Relaxed structures: NaPt2

In NaPt2, every Pt atom was replaced by Cu, Pd or Ir. Each began in the structure of NaPt2, and the atoms and the lattice relaxed within its symmetry.

NaPt2 (Fd-3m), relaxed in vdW-DF3-opt1 (Quantum ESPRESSO):
{"group": "Fd-3m", "origin": 2, "cell": {"a": 7.502}, "sites": [["Na", "8a", 0.125, 0.125, 0.125], ["Pt", "16d", 0, 0, 0.5]]}

NaPt2 (Fd-3m), relaxed in r2SCAN+SOC (our DFT code):
{"group": "Fd-3m", "origin": 2, "cell": {"a": 7.502}, "sites": [["Na", "8a", 0.125, 0.125, 0.125], ["Pt", "16d", 0, 0, 0.5]]}

NaPt2 (Fd-3m), relaxed in MS-PBEl (VASP):
{"group": "Fd-3m", "origin": 2, "cell": {"a": 7.477}, "sites": [["Na", "8a", 0.125, 0.125, 0.125], ["Pt", "16d", 0, 0, 0.5]]}

NaPt2 (Fd-3m), relaxed in HSE06 (our DFT code):
{"group": "Fd-3m", "origin": 2, "cell": {"a": 7.507}, "sites": [["Na", "8a", 0.125, 0.125, 0.125], ["Pt", "16d", 0, 0, 0.5]]}

NaPt2 (Fd-3m), relaxed in HISS (our DFT code):
{"group": "Fd-3m", "origin": 2, "cell": {"a": 7.496}, "sites": [["Na", "8a", 0.125, 0.125, 0.125], ["Pt", "16d", 0, 0, 0.5]]}

NaPt2 (Fd-3m), relaxed in optB88-vdW (CP2K):
{"group": "Fd-3m", "origin": 2, "cell": {"a": 7.598}, "sites": [["Na", "8a", 0.125, 0.125, 0.125], ["Pt", "16d", 0, 0, 0.5]]}

NaCu2 (Fd-3m), relaxed in vdW-DF3-opt1 (Quantum ESPRESSO):
{"group": "Fd-3m", "origin": 2, "cell": {"a": 7.092}, "sites": [["Cu", "16d", 0, 0, 0.5], ["Na", "8a", 0.125, 0.125, 0.125]]}

NaCu2 (Fd-3m), relaxed in r2SCAN+SOC (our DFT code):
{"group": "Fd-3m", "origin": 2, "cell": {"a": 7.141}, "sites": [["Cu", "16d", 0, 0, 0.5], ["Na", "8a", 0.125, 0.125, 0.125]]}

NaCu2 (Fd-3m), relaxed in MS-PBEl (VASP):
{"group": "Fd-3m", "origin": 2, "cell": {"a": 7.183}, "sites": [["Cu", "16d", 0, 0, 0.5], ["Na", "8a", 0.125, 0.125, 0.125]]}

NaCu2 (Fd-3m), relaxed in HSE06 (our DFT code):
{"group": "Fd-3m", "origin": 2, "cell": {"a": 7.284}, "sites": [["Cu", "16d", 0, 0, 0.5], ["Na", "8a", 0.125, 0.125, 0.125]]}

NaCu2 (Fd-3m), relaxed in HISS (our DFT code):
{"group": "Fd-3m", "origin": 2, "cell": {"a": 7.297}, "sites": [["Cu", "16d", 0, 0, 0.5], ["Na", "8a", 0.125, 0.125, 0.125]]}

NaCu2 (Fd-3m), relaxed in optB88-vdW (CP2K):
{"group": "Fd-3m", "origin": 2, "cell": {"a": 7.263}, "sites": [["Cu", "16d", 0, 0, 0.5], ["Na", "8a", 0.125, 0.125, 0.125]]}

NaPd2 (Fd-3m), relaxed in PBEsol (our DFT code):
{"group": "Fd-3m", "origin": 2, "cell": {"a": 7.476}, "sites": [["Na", "8a", 0.125, 0.125, 0.125], ["Pd", "16d", 0, 0, 0.5]]}

NaPd2 (Fd-3m), relaxed in vdW-DF3-opt1 (Quantum ESPRESSO):
{"group": "Fd-3m", "origin": 2, "cell": {"a": 7.502}, "sites": [["Na", "8a", 0.125, 0.125, 0.125], ["Pd", "16d", 0, 0, 0.5]]}

NaPd2 (Fd-3m), relaxed in r2SCAN+SOC (our DFT code):
{"group": "Fd-3m", "origin": 2, "cell": {"a": 7.518}, "sites": [["Na", "8a", 0.125, 0.125, 0.125], ["Pd", "16d", 0, 0, 0.5]]}

NaPd2 (Fd-3m), relaxed in MS-PBEl (VASP):
{"group": "Fd-3m", "origin": 2, "cell": {"a": 7.528}, "sites": [["Na", "8a", 0.125, 0.125, 0.125], ["Pd", "16d", 0, 0, 0.5]]}

NaPd2 (Fd-3m), relaxed in HSE06 (our DFT code):
{"group": "Fd-3m", "origin": 2, "cell": {"a": 7.553}, "sites": [["Na", "8a", 0.125, 0.125, 0.125], ["Pd", "16d", 0, 0, 0.5]]}

NaPd2 (Fd-3m), relaxed in HISS (our DFT code):
{"group": "Fd-3m", "origin": 2, "cell": {"a": 7.565}, "sites": [["Na", "8a", 0.125, 0.125, 0.125], ["Pd", "16d", 0, 0, 0.5]]}

NaPd2 (Fd-3m), relaxed in optB88-vdW (CP2K):
{"group": "Fd-3m", "origin": 2, "cell": {"a": 7.607}, "sites": [["Na", "8a", 0.125, 0.125, 0.125], ["Pd", "16d", 0, 0, 0.5]]}

NaIr2 (Fd-3m), unstable to distortion according to a learned potential, relaxed in PBEsol (our DFT code):
{"group": "Fd-3m", "origin": 2, "cell": {"a": 7.371}, "sites": [["Ir", "16d", 0, 0, 0.5], ["Na", "8a", 0.125, 0.125, 0.125]]}

NaIr2 (Fd-3m), unstable to distortion according to a learned potential, relaxed in vdW-DF3-opt1 (Quantum ESPRESSO):
{"group": "Fd-3m", "origin": 2, "cell": {"a": 7.394}, "sites": [["Ir", "16d", 0, 0, 0.5], ["Na", "8a", 0.125, 0.125, 0.125]]}

NaIr2 (Fd-3m), unstable to distortion according to a learned potential, relaxed in r2SCAN+SOC (our DFT code):
{"group": "Fd-3m", "origin": 2, "cell": {"a": 7.404}, "sites": [["Ir", "16d", 0, 0, 0.5], ["Na", "8a", 0.125, 0.125, 0.125]]}

NaIr2 (Fd-3m), unstable to distortion according to a learned potential, relaxed in MS-PBEl (VASP):
{"group": "Fd-3m", "origin": 2, "cell": {"a": 7.37}, "sites": [["Ir", "16d", 0, 0, 0.5], ["Na", "8a", 0.125, 0.125, 0.125]]}

NaIr2 (Fd-3m), unstable to distortion according to a learned potential, relaxed in HSE06 (our DFT code):
{"group": "Fd-3m", "origin": 2, "cell": {"a": 7.375}, "sites": [["Ir", "16d", 0, 0, 0.5], ["Na", "8a", 0.125, 0.125, 0.125]]}

NaIr2 (Fd-3m), unstable to distortion according to a learned potential, relaxed in HISS (our DFT code):
{"group": "Fd-3m", "origin": 2, "cell": {"a": 7.362}, "sites": [["Ir", "16d", 0, 0, 0.5], ["Na", "8a", 0.125, 0.125, 0.125]]}

NaIr2 (Fd-3m), unstable to distortion according to a learned potential, relaxed in optB88-vdW (CP2K):
{"group": "Fd-3m", "origin": 2, "cell": {"a": 7.458}, "sites": [["Ir", "16d", 0, 0, 0.5], ["Na", "8a", 0.125, 0.125, 0.125]]}

NaIr2 (Fd-3m), held on the lattice of NaPt2, relaxed in r2SCAN (our DFT code):
{"group": "Fd-3m", "origin": 2, "cell": {"a": 7.508}, "sites": [["Ir", "16d", 0, 0, 0.5], ["Na", "8a", 0.125, 0.125, 0.125]]}

NaIr2 (Fd-3m), held on the lattice of NaPt2, relaxed in PBEsol (our DFT code):
{"group": "Fd-3m", "origin": 2, "cell": {"a": 7.479}, "sites": [["Ir", "16d", 0, 0, 0.5], ["Na", "8a", 0.125, 0.125, 0.125]]}

NaIr2 (Fd-3m), held on the lattice of NaPt2, relaxed in vdW-DF3-opt1 (Quantum ESPRESSO):
{"group": "Fd-3m", "origin": 2, "cell": {"a": 7.502}, "sites": [["Ir", "16d", 0, 0, 0.5], ["Na", "8a", 0.125, 0.125, 0.125]]}

NaIr2 (Fd-3m), held on the lattice of NaPt2, relaxed in r2SCAN+SOC (our DFT code):
{"group": "Fd-3m", "origin": 2, "cell": {"a": 7.502}, "sites": [["Ir", "16d", 0, 0, 0.5], ["Na", "8a", 0.125, 0.125, 0.125]]}

NaIr2 (Fd-3m), held on the lattice of NaPt2, relaxed in MS-PBEl (VASP):
{"group": "Fd-3m", "origin": 2, "cell": {"a": 7.477}, "sites": [["Ir", "16d", 0, 0, 0.5], ["Na", "8a", 0.125, 0.125, 0.125]]}

NaIr2 (Fd-3m), held on the lattice of NaPt2, relaxed in HSE06 (our DFT code):
{"group": "Fd-3m", "origin": 2, "cell": {"a": 7.507}, "sites": [["Ir", "16d", 0, 0, 0.5], ["Na", "8a", 0.125, 0.125, 0.125]]}

NaIr2 (Fd-3m), held on the lattice of NaPt2, relaxed in HISS (our DFT code):
{"group": "Fd-3m", "origin": 2, "cell": {"a": 7.496}, "sites": [["Ir", "16d", 0, 0, 0.5], ["Na", "8a", 0.125, 0.125, 0.125]]}

NaIr2 (Fd-3m), held on the lattice of NaPt2, relaxed in optB88-vdW (CP2K):
{"group": "Fd-3m", "origin": 2, "cell": {"a": 7.599}, "sites": [["Ir", "16d", 0, 0, 0.5], ["Na", "8a", 0.125, 0.125, 0.125]]}
